Relaxed structures: Ba3AlO5

In Ba3AlO5, one Al atom in 8 was replaced by Zn, Cd or Pb. All runs used one cell of 72 atoms, in which the atoms and the lattice relaxed.

Ba3AlO5 (I4/mcm), relaxed in PBEsol (our DFT code):
{"group": "I4/mcm", "cell": {"a": 7.129, "c": 11.622}, "sites": [["Al", "4b", 0, 0.5, 0.25], ["Ba", "4a", 0, 0, 0.25], ["Ba", "8h", 0.1761, 0.3239, 0], ["O", "4c", 0, 0, 0], ["O", "16l", 0.1365, 0.3635, 0.3457]]}

Ba3AlO5 (I4/mcm), relaxed in vdW-DF2 (VASP):
{"group": "I4/mcm", "cell": {"a": 7.43, "c": 11.882}, "sites": [["Al", "4b", 0, 0.5, 0.25], ["Ba", "4a", 0, 0, 0.25], ["Ba", "8h", 0.1797, 0.3203, 0], ["O", "4c", 0, 0, 0], ["O", "16l", 0.1331, 0.3669, 0.3444]]}

Ba3AlO5 (I4/mcm), relaxed in HSE06 (our DFT code):
{"group": "I4/mcm", "cell": {"a": 7.213, "c": 11.663}, "sites": [["Al", "4b", 0, 0.5, 0.25], ["Ba", "4a", 0, 0, 0.25], ["Ba", "8h", 0.178, 0.322, 0], ["O", "4c", 0, 0, 0], ["O", "16l", 0.1343, 0.3657, 0.3449]]}

Zn substituting for Al in Ba3AlO5 (I4/mcm), 1 in 8, relaxed in r2SCAN (our DFT code):
{"group": "I-4m2", "cell": {"a": 10.209, "c": 23.414}, "sites": [["Al", "2a", 0, 0, 0], ["Al", "2c", 0, 0.5, 0.25], ["Al", "2d", 0, 0.5, 0.75], ["Al", "4e", 0, 0, 0.2494], ["Al", "4f", 0, 0.5, 0.5001], ["Ba", "8g", 0.2491, 0.2491, 0], ["Ba", "8h", 0.249, 0.251, 0.25], ["Ba", "8i", 0, 0.1765, 0.8751], ["Ba", "8i", 0, 0.1768, 0.3745], ["Ba", "8i", 0, 0.3235, 0.1247], ["Ba", "8i", 0, 0.3253, 0.6264], ["O", "8i", 0, 0.1347, 0.2022], ["O", "8i", 0, 0.1349, 0.7035], ["O", "8i", 0, 0.1349, 0.0471], ["O", "8i", 0, 0.1368, 0.5534], ["O", "8i", 0, 0.3642, 0.4534], ["O", "8i", 0, 0.3651, 0.7971], ["O", "8i", 0, 0.3653, 0.2971], ["O", "8i", 0, 0.3653, 0.9526], ["O", "16j", 0.2491, 0.25, 0.8752], ["Zn", "2b", 0, 0, 0.5]]}

Zn substituting for Al in Ba3AlO5 (I4/mcm), 1 in 8, relaxed in PBEsol (our DFT code):
{"group": "I-4m2", "cell": {"a": 10.078, "c": 23.298}, "sites": [["Al", "2a", 0, 0, 0], ["Al", "2c", 0, 0.5, 0.25], ["Al", "2d", 0, 0.5, 0.75], ["Al", "4e", 0, 0, 0.2495], ["Al", "4f", 0, 0.5, 0.5002], ["Ba", "8g", 0.2491, 0.2491, 0], ["Ba", "8h", 0.249, 0.251, 0.25], ["Ba", "8i", 0, 0.1755, 0.8751], ["Ba", "8i", 0, 0.1759, 0.3746], ["Ba", "8i", 0, 0.3243, 0.1247], ["Ba", "8i", 0, 0.3261, 0.6263], ["O", "8i", 0, 0.1367, 0.2018], ["O", "8i", 0, 0.1368, 0.0476], ["O", "8i", 0, 0.1369, 0.703], ["O", "8i", 0, 0.1386, 0.5539], ["O", "8i", 0, 0.3622, 0.4529], ["O", "8i", 0, 0.3631, 0.7976], ["O", "8i", 0, 0.3632, 0.9521], ["O", "8i", 0, 0.3633, 0.2976], ["O", "16j", 0.249, 0.2499, 0.8752], ["Zn", "2b", 0, 0, 0.5]]}

Zn substituting for Al in Ba3AlO5 (I4/mcm), 1 in 8, relaxed in vdW-DF2 (VASP):
{"group": "I-4m2", "cell": {"a": 10.501, "c": 23.869}, "sites": [["Al", "2a", 0, 0, 0], ["Al", "2c", 0, 0.5, 0.25], ["Al", "2d", 0, 0.5, 0.75], ["Al", "4e", 0, 0, 0.2492], ["Al", "4f", 0, 0.5, 0.5002], ["Ba", "8g", 0.249, 0.249, 0.5], ["Ba", "8h", 0.2487, 0.2513, 0.25], ["Ba", "8i", 0, 0.1785, 0.3749], ["Ba", "8i", 0, 0.1794, 0.8752], ["Ba", "8i", 0, 0.3207, 0.1246], ["Ba", "8i", 0, 0.323, 0.627], ["O", "8i", 0, 0.133, 0.0472], ["O", "8i", 0, 0.1332, 0.7039], ["O", "8i", 0, 0.1334, 0.2022], ["O", "8i", 0, 0.1399, 0.5537], ["O", "8i", 0, 0.3661, 0.4533], ["O", "8i", 0, 0.3664, 0.7968], ["O", "8i", 0, 0.3665, 0.9528], ["O", "8i", 0, 0.3667, 0.297], ["O", "16j", 0.2495, 0.2496, 0.8748], ["Zn", "2b", 0, 0, 0.5]]}

Zn substituting for Al in Ba3AlO5 (I4/mcm), 1 in 8, relaxed in HSE06 (our DFT code):
{"group": "I-4m2", "cell": {"a": 10.201, "c": 23.451}, "sites": [["Al", "2a", 0, 0, 0], ["Al", "2c", 0, 0.5, 0.25], ["Al", "2d", 0, 0.5, 0.75], ["Al", "4e", 0, 0, 0.2484], ["Al", "4f", 0, 0.5, 0.5018], ["Ba", "8g", 0.2409, 0.2409, 0], ["Ba", "8h", 0.2468, 0.2532, 0.25], ["Ba", "8i", 0, 0.1774, 0.8743], ["Ba", "8i", 0, 0.1821, 0.3731], ["Ba", "8i", 0, 0.3238, 0.1244], ["Ba", "8i", 0, 0.326, 0.6272], ["O", "8i", 0, 0.1232, 0.5582], ["O", "8i", 0, 0.1337, 0.704], ["O", "8i", 0, 0.1347, 0.2013], ["O", "8i", 0, 0.1356, 0.0467], ["O", "8i", 0, 0.3622, 0.456], ["O", "8i", 0, 0.3646, 0.9512], ["O", "8i", 0, 0.3652, 0.2968], ["O", "8i", 0, 0.3655, 0.7973], ["O", "16j", 0.2495, 0.2497, 0.6245], ["Zn", "2b", 0, 0, 0.5]]}

Cd substituting for Al in Ba3AlO5 (I4/mcm), 1 in 8, relaxed in r2SCAN (our DFT code):
{"group": "I-4m2", "cell": {"a": 10.216, "c": 23.574}, "sites": [["Al", "2a", 0, 0, 0], ["Al", "2c", 0, 0.5, 0.25], ["Al", "2d", 0, 0.5, 0.75], ["Al", "4e", 0, 0, 0.2487], ["Al", "4f", 0, 0.5, 0.5002], ["Ba", "8g", 0.2452, 0.2452, 0], ["Ba", "8h", 0.2485, 0.2515, 0.25], ["Ba", "8i", 0, 0.1762, 0.8747], ["Ba", "8i", 0, 0.1777, 0.373], ["Ba", "8i", 0, 0.3236, 0.1247], ["Ba", "8i", 0, 0.3283, 0.6283], ["Cd", "2b", 0, 0, 0.5], ["O", "8i", 0, 0.1346, 0.7045], ["O", "8i", 0, 0.1346, 0.2018], ["O", "8i", 0, 0.1351, 0.0467], ["O", "8i", 0, 0.1448, 0.5604], ["O", "8i", 0, 0.3642, 0.4534], ["O", "8i", 0, 0.3642, 0.7964], ["O", "8i", 0, 0.3648, 0.9529], ["O", "8i", 0, 0.3655, 0.2969], ["O", "16j", 0.248, 0.2487, 0.8744]]}

Cd substituting for Al in Ba3AlO5 (I4/mcm), 1 in 8, relaxed in PBEsol (our DFT code):
{"group": "I-4m2", "cell": {"a": 10.085, "c": 23.454}, "sites": [["Al", "2a", 0, 0, 0], ["Al", "2c", 0, 0.5, 0.25], ["Al", "2d", 0, 0.5, 0.75], ["Al", "4e", 0, 0, 0.2488], ["Al", "4f", 0, 0.5, 0.5003], ["Ba", "8g", 0.2448, 0.2448, 0], ["Ba", "8h", 0.2485, 0.2515, 0.25], ["Ba", "8i", 0, 0.1752, 0.8747], ["Ba", "8i", 0, 0.1771, 0.3732], ["Ba", "8i", 0, 0.3244, 0.1247], ["Ba", "8i", 0, 0.3291, 0.6282], ["Cd", "2b", 0, 0, 0.5], ["O", "8i", 0, 0.1366, 0.2013], ["O", "8i", 0, 0.1367, 0.7039], ["O", "8i", 0, 0.1371, 0.0472], ["O", "8i", 0, 0.1456, 0.5609], ["O", "8i", 0, 0.3621, 0.453], ["O", "8i", 0, 0.3622, 0.7969], ["O", "8i", 0, 0.3627, 0.9523], ["O", "8i", 0, 0.3636, 0.2974], ["O", "16j", 0.2478, 0.2487, 0.8745]]}

Cd substituting for Al in Ba3AlO5 (I4/mcm), 1 in 8, relaxed in vdW-DF2 (VASP):
{"group": "I-4m2", "cell": {"a": 10.509, "c": 24.051}, "sites": [["Al", "2a", 0, 0, 0], ["Al", "2c", 0, 0.5, 0.25], ["Al", "2d", 0, 0.5, 0.75], ["Al", "4e", 0, 0, 0.2482], ["Al", "4f", 0, 0.5, 0.5003], ["Ba", "8g", 0.2468, 0.2468, 0], ["Ba", "8h", 0.2481, 0.2519, 0.25], ["Ba", "8i", 0, 0.1791, 0.8748], ["Ba", "8i", 0, 0.1793, 0.3735], ["Ba", "8i", 0, 0.3208, 0.1247], ["Ba", "8i", 0, 0.326, 0.6291], ["Cd", "2b", 0, 0, 0.5], ["O", "8i", 0, 0.133, 0.7052], ["O", "8i", 0, 0.1333, 0.2016], ["O", "8i", 0, 0.1335, 0.0466], ["O", "8i", 0, 0.1475, 0.5608], ["O", "8i", 0, 0.3656, 0.7961], ["O", "8i", 0, 0.3661, 0.4534], ["O", "8i", 0, 0.3662, 0.953], ["O", "8i", 0, 0.3669, 0.2968], ["O", "16j", 0.2483, 0.2485, 0.1261]]}

Cd substituting for Al in Ba3AlO5 (I4/mcm), 1 in 8, relaxed in HSE06 (our DFT code):
{"group": "I-4m2", "cell": {"a": 10.208, "c": 23.537}, "sites": [["Al", "2a", 0, 0, 0], ["Al", "2c", 0, 0.5, 0.25], ["Al", "2d", 0, 0.5, 0.75], ["Al", "4e", 0, 0, 0.2486], ["Al", "4f", 0, 0.5, 0.0001], ["Ba", "8g", 0.2412, 0.2412, 0], ["Ba", "8h", 0.2481, 0.2519, 0.25], ["Ba", "8i", 0, 0.1774, 0.8742], ["Ba", "8i", 0, 0.1807, 0.3724], ["Ba", "8i", 0, 0.324, 0.1246], ["Ba", "8i", 0, 0.329, 0.6278], ["Cd", "2b", 0, 0, 0.5], ["O", "8i", 0, 0.1336, 0.2012], ["O", "8i", 0, 0.1337, 0.7041], ["O", "8i", 0, 0.1352, 0.0466], ["O", "8i", 0, 0.138, 0.5622], ["O", "8i", 0, 0.3629, 0.4538], ["O", "8i", 0, 0.3646, 0.7967], ["O", "8i", 0, 0.3649, 0.9528], ["O", "8i", 0, 0.365, 0.2966], ["O", "16j", 0.2468, 0.2492, 0.8747]]}

Pb substituting for Al in Ba3AlO5 (I4/mcm), 1 in 8, relaxed in r2SCAN (our DFT code):
{"group": "I-4m2", "cell": {"a": 10.23, "c": 23.599}, "sites": [["Al", "2a", 0, 0, 0], ["Al", "2c", 0, 0.5, 0.25], ["Al", "2d", 0, 0.5, 0.75], ["Al", "4e", 0, 0, 0.2494], ["Al", "4f", 0, 0.5, 0.0002], ["Ba", "8g", 0.2411, 0.2411, 0], ["Ba", "8h", 0.2498, 0.2502, 0.25], ["Ba", "8i", 0, 0.1768, 0.874], ["Ba", "8i", 0, 0.1805, 0.3714], ["Ba", "8i", 0, 0.323, 0.1251], ["Ba", "8i", 0, 0.3279, 0.6283], ["O", "8i", 0, 0.1339, 0.7034], ["O", "8i", 0, 0.134, 0.2024], ["O", "8i", 0, 0.1351, 0.0466], ["O", "8i", 0, 0.1515, 0.5558], ["O", "8i", 0, 0.3647, 0.7964], ["O", "8i", 0, 0.3648, 0.9532], ["O", "8i", 0, 0.3655, 0.2967], ["O", "8i", 0, 0.3655, 0.4522], ["O", "16j", 0.2483, 0.2485, 0.1264], ["Pb", "2b", 0, 0, 0.5]]}

Pb substituting for Al in Ba3AlO5 (I4/mcm), 1 in 8, relaxed in PBEsol (our DFT code):
{"group": "I-4m2", "cell": {"a": 10.099, "c": 23.492}, "sites": [["Al", "2a", 0, 0, 0], ["Al", "2c", 0, 0.5, 0.25], ["Al", "2d", 0, 0.5, 0.75], ["Al", "4e", 0, 0, 0.2495], ["Al", "4f", 0, 0.5, 0], ["Ba", "8g", 0.2408, 0.2408, 0], ["Ba", "8h", 0.2496, 0.2504, 0.25], ["Ba", "8i", 0, 0.176, 0.8739], ["Ba", "8i", 0, 0.1798, 0.3715], ["Ba", "8i", 0, 0.3238, 0.1251], ["Ba", "8i", 0, 0.3289, 0.6283], ["O", "8i", 0, 0.1358, 0.7028], ["O", "8i", 0, 0.136, 0.2019], ["O", "8i", 0, 0.1371, 0.047], ["O", "8i", 0, 0.1535, 0.5562], ["O", "8i", 0, 0.3627, 0.9526], ["O", "8i", 0, 0.3627, 0.7969], ["O", "8i", 0, 0.3635, 0.4518], ["O", "8i", 0, 0.3635, 0.2972], ["O", "16j", 0.2482, 0.2484, 0.1265], ["Pb", "2b", 0, 0, 0.5]]}

Pb substituting for Al in Ba3AlO5 (I4/mcm), 1 in 8, relaxed in vdW-DF2 (VASP):
{"group": "I-4m2", "cell": {"a": 10.525, "c": 24.056}, "sites": [["Al", "2a", 0, 0, 0], ["Al", "2c", 0, 0.5, 0.25], ["Al", "2d", 0, 0.5, 0.75], ["Al", "4e", 0, 0, 0.2492], ["Al", "4f", 0, 0.5, 0.0001], ["Ba", "8g", 0.2409, 0.2409, 0], ["Ba", "8h", 0.2493, 0.2507, 0.25], ["Ba", "8i", 0, 0.1794, 0.8739], ["Ba", "8i", 0, 0.183, 0.3715], ["Ba", "8i", 0, 0.3202, 0.1252], ["Ba", "8i", 0, 0.3254, 0.6288], ["O", "8i", 0, 0.1327, 0.704], ["O", "8i", 0, 0.1327, 0.2024], ["O", "8i", 0, 0.1338, 0.0464], ["O", "8i", 0, 0.1515, 0.5564], ["O", "8i", 0, 0.3661, 0.9534], ["O", "8i", 0, 0.3665, 0.7964], ["O", "8i", 0, 0.3669, 0.2965], ["O", "8i", 0, 0.3671, 0.4523], ["O", "16j", 0.2482, 0.2486, 0.1266], ["Pb", "2b", 0, 0, 0.5]]}

Pb substituting for Al in Ba3AlO5 (I4/mcm), 1 in 8, relaxed in HSE06 (our DFT code):
{"group": "I-4m2", "cell": {"a": 10.219, "c": 23.564}, "sites": [["Al", "2a", 0, 0, 0], ["Al", "2c", 0, 0.5, 0.25], ["Al", "2d", 0, 0.5, 0.75], ["Al", "4e", 0, 0, 0.2495], ["Al", "4f", 0, 0.5, 0.5], ["Ba", "8g", 0.2394, 0.2394, 0], ["Ba", "8h", 0.2493, 0.2507, 0.25], ["Ba", "8i", 0, 0.1766, 0.8736], ["Ba", "8i", 0, 0.1809, 0.3713], ["Ba", "8i", 0, 0.3218, 0.1249], ["Ba", "8i", 0, 0.3264, 0.6281], ["O", "8i", 0, 0.1338, 0.2024], ["O", "8i", 0, 0.134, 0.7034], ["O", "8i", 0, 0.1357, 0.0464], ["O", "8i", 0, 0.1506, 0.5555], ["O", "8i", 0, 0.3653, 0.9528], ["O", "8i", 0, 0.3655, 0.7968], ["O", "8i", 0, 0.3657, 0.2968], ["O", "8i", 0, 0.3669, 0.4518], ["O", "16j", 0.2473, 0.2489, 0.1265], ["Pb", "2b", 0, 0, 0.5]]}
